Relaxed structures: Ru

Films of Ru with (10-10) faces were cut to different thicknesses. Each has the bulk's composition, and bare surfaces. The in-plane lattice was held at the bulk's, and all atoms relaxed.

The (10-10) surface of Ru (P63/mmc), 4.7 Å film, relaxed in PBE (VASP):
4
Lattice="2.7218 0 0 0 4.2893 0 0 0 16.1428" pbc="T T F"
Ru 1.361 3.217 6.646
Ru 0 1.072 7.287
Ru 0 3.217 8.856
Ru 1.361 1.072 9.497

The (10-10) surface of Ru (P63/mmc), 7.1 Å film, relaxed in PBE (VASP):
6
Lattice="2.7218 0 0 0 4.2893 0 0 0 18.5" pbc="T T F"
Ru 1.361 3.217 6.633
Ru 0 1.072 7.279
Ru 0 3.217 8.878
Ru 1.361 1.072 9.622
Ru 1.361 3.217 11.221
Ru 0 1.072 11.867

The (10-10) surface of Ru (P63/mmc), 9.4 Å film, relaxed in PBE (VASP):
8
Lattice="2.7218 0 0 0 4.2893 0 0 0 20.8571" pbc="T T F"
Ru 1.361 3.217 6.623
Ru 0 1.072 7.283
Ru 0 3.217 8.847
Ru 1.361 1.072 9.611
Ru 1.361 3.217 11.246
Ru 0 1.072 12.01
Ru 0 3.217 13.575
Ru 1.361 1.072 14.234

The (10-10) surface of Ru (P63/mmc), 11.8 Å film, relaxed in PBE (VASP):
10
Lattice="2.7218 0 0 0 4.2893 0 0 0 23.2142" pbc="T T F"
Ru 1.361 3.217 6.609
Ru 0 1.072 7.292
Ru 0 3.217 8.851
Ru 1.361 1.072 9.627
Ru 1.361 3.217 11.218
Ru 0 1.072 11.996
Ru 0 3.217 13.587
Ru 1.361 1.072 14.363
Ru 1.361 3.217 15.922
Ru 0 1.072 16.605
